Crystal record: Li3Ag2MnF8 (Cm)

The starting structure is that of Li5CuF8 (R-3m), with Cu replaced by Mn, and the Li on one of its sites replaced by Ag.

Method
VASP relaxed the atoms and the lattice in PBE+U, with PBE PAW potentials (Li_sv, F, Mn_pv, Ag), a 520 eV cutoff, Gaussian smearing of 0.05 eV, U = 3.9 eV on Mn d and 5×5×5 k-points along the computed cell's own vectors. r2SCAN was run once at that geometry, with no U, from the same starting spins. The spins are collinear and spin–orbit coupling is left out, so no moment has an orbital part. An atom's moment is the part within a sphere round it, so the atoms' moments needn't add up to the cell's. In a test, such moments on V to Ni lay typically 0.2 to 0.4 μB from measured ordered moments. In a test, a search of spin orders like the one below ended with antiparallel spins for three in four known antiferromagnets, and with parallel ones for seven in eight ferromagnets.

Computing times, on virtual CPUs of a shared server
Method | k-points | Work | Runs | Total CPU time
PBE+U (VASP) | 5×5×5 | 1 cell of 14 atoms, relaxed | 31 | 28 h
r2SCAN (VASP) | 5×5×5 | 1 cell of 14 atoms, fixed geometry | 1 | 2.9 h
A total includes any relaxation, mostly from another method's geometry, and further runs for band edges, spin states, other properties or references, whose cells and meshes can differ.

The PBE+U formation energy is against the pure elements, each relaxed by the same method but with no U on Mn. It includes the fitted corrections of Wang et al. (2021) that the Materials Project uses: −0.462 eV for each F and −1.668 eV for each Mn. In a test on known compounds, such values lay typically 0.05 eV per atom from measured enthalpies, and over 0.18 in one case of ten. It doesn't show whether the crystal is stable against other compounds.

Structure
The crystal is monoclinic, Cm (No. 8), with a = 11.489 Å, b = 5.854 Å, c = 6.811 Å, β = 125.7°. These and the sites are of the conventional cell, and the computed one has 14 atoms.

Element | Site | Position | Spin moment in PBE+U (μB) | Spin moment in r2SCAN (μB)
Li | 4b | 0.2299, 0.2506, 0.9795 | 0.00 | 0.00
Li | 2a | 0.4981, 0, 0.0480 | 0.00 | 0.00
F | 4b | 0.0044, 0.2706, 0.6913 | −0.01 | 0.01
F | 2a | 0.6879, 0, 0.1304 | 0.00 | 0.00
F | 2a | 0.7316, 0, 0.7764 | 0.04 | 0.05
F | 4b | 0.0077, 0.2805, 0.2922 | −0.01 | 0.01
F | 2a | 0.2717, 0, 0.2220 | 0.04 | 0.05
F | 2a | 0.2948, 0, 0.8617 | 0.00 | 0.00
Mn | 2a | 0.5030, 0, 0.4934 | 3.86 | 3.76
Ag | 2a | 0.8122, 0, 0.5393 | −0.01 | −0.01
Ag | 2a | 0.2027, 0, 0.4711 | −0.01 | 0.00

Results
Property | Method and value
Net spin moment of the 14-atom cell | PBE+U gives 4.00 μB, r2SCAN gives 4.00 μB
Formation energy | PBE+U gives −2.490 eV/atom
Volume | PBE+U gives 13.29 Å³ per atom

In PBE+U the state given has parallel spins, and a gap at the computed k-points. Its spins started with sizes of 5 μB on Mn. The crystal was first relaxed from a start with parallel spins, and two other patterns of signs were then tried at that geometry. The first state was taken further. The nearest other had antiparallel spins that cancel, and lay 4 meV per atom of Mn above it. So small a difference leaves the true order open. While the symmetry was kept, the lowest of these states had partly filled d levels and no gap. So it was relaxed again with no symmetry, which lets the d orbitals fill otherwise. That lowered it by 34 meV per atom, and gave the structure and values here. The orders weren't compared again. Any distortions of under 0.02 Å were then averaged out. The crystal started in the space group R-3m and ended in Cm. That change may belong to this one state at 0 K, and need not be seen in a sample.